Relaxed structures: TiO2

The amount of Yb in TiO2 was varied, by putting it in place of one Ti atom in cells of 24 and 12 atoms. In each cell the atoms and the lattice relaxed.

Yb substituting for Ti in TiO2 (Fd-3m), 12.5% Yb, spin-polarized, relaxed in PBE:
{"group": "P-43m", "cell": {"a": 8.544}, "sites": [["O", "4e", 0.3604, 0.3604, 0.6397], ["O", "12i", 0.1205, 0.1205, 0.628], ["Ti", "3d", 0, 0, 0.5], ["Ti", "4e", 0.2404, 0.2404, 0.7596], ["Yb", "1b", 0.5, 0.5, 0.5]]}

Yb substituting for Ti in TiO2 (Fd-3m), 25% Yb, spin-polarized, relaxed in PBE:
{"group": "P-4m2", "cell": {"a": 6.104, "c": 8.824}, "sites": [["O", "4j", 0, 0.2685, 0.3556], ["O", "4k", 0.2526, 0.5, 0.1155], ["Ti", "1b", 0.5, 0.5, 0], ["Ti", "2g", 0, 0.5, 0.2298], ["Yb", "1d", 0, 0, 0.5]]}
